Relaxed structures: VNiGa

In VNiGa, every Ni atom was replaced by Ru, Pd or Pt. Each began in the structure of VNiGa, and the atoms and the lattice relaxed within its symmetry.

VNiGa (P63/mmc), relaxed in PBEsol (our DFT code):
{"group": "P6_3/mmc", "cell": {"a": 4.108, "c": 5.067}, "sites": [["Ga", "2d", "1/3", "2/3", 0.75], ["Ni", "2c", "1/3", "2/3", 0.25], ["V", "2a", 0, 0, 0]]}

VNiGa (P63/mmc), relaxed in LDA (GPAW):
{"group": "P6_3/mmc", "cell": {"a": 4.088, "c": 4.985}, "sites": [["Ga", "2d", "1/3", "2/3", 0.75], ["Ni", "2c", "1/3", "2/3", 0.25], ["V", "2a", 0, 0, 0]]}

VNiGa (P63/mmc), relaxed in rMS-RPBEl (VASP):
{"group": "P6_3/mmc", "cell": {"a": 4.13, "c": 5.121}, "sites": [["Ga", "2d", "1/3", "2/3", 0.75], ["Ni", "2c", "1/3", "2/3", 0.25], ["V", "2a", 0, 0, 0]]}

VNiGa (P63/mmc), relaxed in r2SCAN+rVV10 (our DFT code):
{"group": "P6_3/mmc", "cell": {"a": 4.107, "c": 5.089}, "sites": [["Ga", "2d", "1/3", "2/3", 0.75], ["Ni", "2c", "1/3", "2/3", 0.25], ["V", "2a", 0, 0, 0]]}

VNiGa (P63/mmc), relaxed in HSE06 (our DFT code):
{"group": "P6_3/mmc", "cell": {"a": 4.119, "c": 5.091}, "sites": [["Ga", "2d", "1/3", "2/3", 0.75], ["Ni", "2c", "1/3", "2/3", 0.25], ["V", "2a", 0, 0, 0]]}

VRuGa (P63/mmc), unstable to distortion according to a learned potential, relaxed in PBEsol (our DFT code):
{"group": "P6_3/mmc", "cell": {"a": 4.295, "c": 5.031}, "sites": [["Ga", "2d", "1/3", "2/3", 0.75], ["Ru", "2c", "1/3", "2/3", 0.25], ["V", "2a", 0, 0, 0]]}

VRuGa (P63/mmc), unstable to distortion according to a learned potential, relaxed in LDA (GPAW):
{"group": "P6_3/mmc", "cell": {"a": 4.27, "c": 4.982}, "sites": [["Ga", "2d", "1/3", "2/3", 0.75], ["Ru", "2c", "1/3", "2/3", 0.25], ["V", "2a", 0, 0, 0]]}

VRuGa (P63/mmc), unstable to distortion according to a learned potential, relaxed in rMS-RPBEl (VASP):
{"group": "P6_3/mmc", "cell": {"a": 4.314, "c": 5.083}, "sites": [["Ga", "2d", "1/3", "2/3", 0.75], ["Ru", "2c", "1/3", "2/3", 0.25], ["V", "2a", 0, 0, 0]]}

VRuGa (P63/mmc), unstable to distortion according to a learned potential, relaxed in r2SCAN+rVV10 (our DFT code):
{"group": "P6_3/mmc", "cell": {"a": 4.3, "c": 5.046}, "sites": [["Ga", "2d", "1/3", "2/3", 0.75], ["Ru", "2c", "1/3", "2/3", 0.25], ["V", "2a", 0, 0, 0]]}

VRuGa (P63/mmc), unstable to distortion according to a learned potential, relaxed in HSE06 (our DFT code):
{"group": "P6_3/mmc", "cell": {"a": 4.297, "c": 5.05}, "sites": [["Ga", "2d", "1/3", "2/3", 0.75], ["Ru", "2c", "1/3", "2/3", 0.25], ["V", "2a", 0, 0, 0]]}

VPdGa (P63/mmc), not the ground state, relaxed in PBEsol (our DFT code) (doubtful):
{"group": "P6_3/mmc", "cell": {"a": 4.332, "c": 5.135}, "sites": [["Ga", "2d", "1/3", "2/3", 0.75], ["Pd", "2c", "1/3", "2/3", 0.25], ["V", "2a", 0, 0, 0]]}

VPdGa (P63/mmc), not the ground state, relaxed in LDA (GPAW) (doubtful):
{"group": "P6_3/mmc", "cell": {"a": 4.308, "c": 5.067}, "sites": [["Ga", "2d", "1/3", "2/3", 0.75], ["Pd", "2c", "1/3", "2/3", 0.25], ["V", "2a", 0, 0, 0]]}

VPdGa (P63/mmc), not the ground state, relaxed in rMS-RPBEl (VASP) (doubtful):
{"group": "P6_3/mmc", "cell": {"a": 4.342, "c": 5.222}, "sites": [["Ga", "2d", "1/3", "2/3", 0.75], ["Pd", "2c", "1/3", "2/3", 0.25], ["V", "2a", 0, 0, 0]]}

VPdGa (P63/mmc), not the ground state, relaxed in r2SCAN+rVV10 (our DFT code) (doubtful):
{"group": "P6_3/mmc", "cell": {"a": 4.331, "c": 5.175}, "sites": [["Ga", "2d", "1/3", "2/3", 0.75], ["Pd", "2c", "1/3", "2/3", 0.25], ["V", "2a", 0, 0, 0]]}

VPdGa (P63/mmc), not the ground state, relaxed in HSE06 (our DFT code) (doubtful):
{"group": "P6_3/mmc", "cell": {"a": 4.359, "c": 5.125}, "sites": [["Ga", "2d", "1/3", "2/3", 0.75], ["Pd", "2c", "1/3", "2/3", 0.25], ["V", "2a", 0, 0, 0]]}

VPtGa (P63/mmc), not the ground state, relaxed in PBEsol (our DFT code) (doubtful):
{"group": "P6_3/mmc", "cell": {"a": 4.321, "c": 5.237}, "sites": [["Ga", "2d", "1/3", "2/3", 0.75], ["Pt", "2c", "1/3", "2/3", 0.25], ["V", "2a", 0, 0, 0]]}

VPtGa (P63/mmc), not the ground state, relaxed in LDA (GPAW) (doubtful):
{"group": "P6_3/mmc", "cell": {"a": 4.304, "c": 5.176}, "sites": [["Ga", "2d", "1/3", "2/3", 0.75], ["Pt", "2c", "1/3", "2/3", 0.25], ["V", "2a", 0, 0, 0]]}

VPtGa (P63/mmc), not the ground state, relaxed in rMS-RPBEl (VASP) (doubtful):
{"group": "P6_3/mmc", "cell": {"a": 4.323, "c": 5.313}, "sites": [["Ga", "2d", "1/3", "2/3", 0.75], ["Pt", "2c", "1/3", "2/3", 0.25], ["V", "2a", 0, 0, 0]]}

VPtGa (P63/mmc), not the ground state, relaxed in r2SCAN+rVV10 (our DFT code) (doubtful):
{"group": "P6_3/mmc", "cell": {"a": 4.32, "c": 5.269}, "sites": [["Ga", "2d", "1/3", "2/3", 0.75], ["Pt", "2c", "1/3", "2/3", 0.25], ["V", "2a", 0, 0, 0]]}

VPtGa (P63/mmc), not the ground state, relaxed in HSE06 (our DFT code) (doubtful):
{"group": "P6_3/mmc", "cell": {"a": 4.302, "c": 5.37}, "sites": [["Ga", "2d", "1/3", "2/3", 0.75], ["Pt", "2c", "1/3", "2/3", 0.25], ["V", "2a", 0, 0, 0]]}

VRuGa (P63/mmc), held on the lattice of VNiGa, relaxed in r2SCAN (our DFT code):
{"group": "P6_3/mmc", "cell": {"a": 4.119, "c": 5.106}, "sites": [["Ga", "2d", "1/3", "2/3", 0.75], ["Ru", "2c", "1/3", "2/3", 0.25], ["V", "2a", 0, 0, 0]]}

VRuGa (P63/mmc), held on the lattice of VNiGa, relaxed in PBEsol (our DFT code):
{"group": "P6_3/mmc", "cell": {"a": 4.108, "c": 5.067}, "sites": [["Ga", "2d", "1/3", "2/3", 0.75], ["Ru", "2c", "1/3", "2/3", 0.25], ["V", "2a", 0, 0, 0]]}

VRuGa (P63/mmc), held on the lattice of VNiGa, relaxed in LDA (GPAW):
{"group": "P6_3/mmc", "cell": {"a": 4.088, "c": 4.985}, "sites": [["Ga", "2d", "1/3", "2/3", 0.75], ["Ru", "2c", "1/3", "2/3", 0.25], ["V", "2a", 0, 0, 0]]}

VRuGa (P63/mmc), held on the lattice of VNiGa, relaxed in rMS-RPBEl (VASP):
{"group": "P6_3/mmc", "cell": {"a": 4.13, "c": 5.121}, "sites": [["Ga", "2d", "1/3", "2/3", 0.75], ["Ru", "2c", "1/3", "2/3", 0.25], ["V", "2a", 0, 0, 0]]}

VRuGa (P63/mmc), held on the lattice of VNiGa, relaxed in r2SCAN+rVV10 (our DFT code):
{"group": "P6_3/mmc", "cell": {"a": 4.107, "c": 5.089}, "sites": [["Ga", "2d", "1/3", "2/3", 0.75], ["Ru", "2c", "1/3", "2/3", 0.25], ["V", "2a", 0, 0, 0]]}

VRuGa (P63/mmc), held on the lattice of VNiGa, relaxed in HSE06 (our DFT code):
{"group": "P6_3/mmc", "cell": {"a": 4.119, "c": 5.091}, "sites": [["Ga", "2d", "1/3", "2/3", 0.75], ["Ru", "2c", "1/3", "2/3", 0.25], ["V", "2a", 0, 0, 0]]}
